Computed properties of MgCd2BeTe4 (Amm2)

This crystal was built from MgCd2HgTe4 (Amm2; itself made from HgTe by substitution) by replacing Hg by Be.

Method
Structure relaxed by PBEsol in our DFT code. Also run on that structure: the hybrid HSE06 (VASP). Relaxed separately: the machine-learned potential PET-MAD-S 1.6.

Computing times, on virtual CPUs of a shared Intel Xeon (Granite Rapids) server
Method | k-points | One run
PBEsol (our DFT code) | 5×3×3 | 99 s on 1 CPU
HSE06 (VASP) | 3×2×2 | not given
PET-MAD-S 1.6 | n/a | under 1 s on 1 CPU
One run is the wall time to compute the 8-atom cell from scratch, at fixed geometry with those k-points, plus any analysis of its bands, orbitals and charges, which differs between methods.

Spin-orbit coupling is left out of the properties listed below, though the crystal holds Te.

Structure
The crystal is orthorhombic, Amm2 (No. 38), with a = 4.405 Å, b = 8.912 Å, c = 12.468 Å. Its sites are Mg 2a (0, 0, 0.5046); Cd 4e (1/2, 0.253, 0.2501); Te 2b (1/2, 0, 0.3781), 4d (0, 0.228, 0.1120), 2b (1/2, 0, 0.8929); Be 2a (0, 0, 0.0001). Mg has 4 Te at 2.71 to 2.77 Å; Be has 4 Te at 2.47 to 2.58 Å; Cd has 4 Te at 2.76 to 2.83 Å.

Properties
Property | Method and value
Band gap (eV) | PBEsol gives 1.33, HSE06 gives 2.22
Formation energy (eV/atom) | PBEsol gives −0.433, PET-MAD-S 1.6 gives −0.643
Volume per atom (Å³) | PBEsol gives 30.59, PET-MAD-S 1.6 gives 31.30
Mean static permittivity | PBEsol gives 10.3
Bulk modulus (GPa) | PBEsol gives 42, PET-MAD-S 1.6 gives 40
Harmonic-mean electron mass (m_e) | PBEsol gives 0.125
Harmonic-mean hole mass (m_e) | PBEsol gives 0.25
Mean electronic permittivity | PBEsol gives 7.70
Shear modulus (GPa) | PBEsol gives 16, PET-MAD-S 1.6 gives 17

In PBEsol the gap is direct; the valence edge is mainly Te p; the conduction edge is mainly Cd s and Te s.

Stability
At 0 K, PBEsol finds no imaginary vibration at the zone centre.